Relaxed structures: Ni

The amount of Zn in Ni was varied, by putting it in place of one Ni atom in cells of 27, 16 and 8 atoms. In each cell the atoms and the lattice relaxed.

Zn substituting for Ni in Ni (Fm-3m), 3.7% Zn, spin-polarized, relaxed in LDA (VASP):
{"group": "Fm-3m", "cell": {"a": 10.302}, "sites": [["Ni", "24e", 0, 0, 0.333], ["Ni", "32f", 0.1668, 0.1668, 0.3332], ["Ni", "48h", 0, 0.1676, 0.1676], ["Zn", "4a", 0, 0, 0]]}

Zn substituting for Ni in Ni (Fm-3m), 6.25% Zn, spin-polarized, relaxed in LDA (VASP):
{"group": "Im-3m", "cell": {"a": 6.877}, "sites": [["Ni", "6b", 0, 0, 0.5], ["Ni", "24h", 0, 0.252, 0.252], ["Zn", "2a", 0, 0, 0]]}

Zn substituting for Ni in Ni (Fm-3m), 12.5% Zn, spin-polarized, relaxed in LDA (VASP):
{"group": "Fm-3m", "cell": {"a": 6.9}, "sites": [["Ni", "4b", 0, 0, 0.5], ["Ni", "24d", 0, 0.25, 0.25], ["Zn", "4a", 0, 0, 0]]}
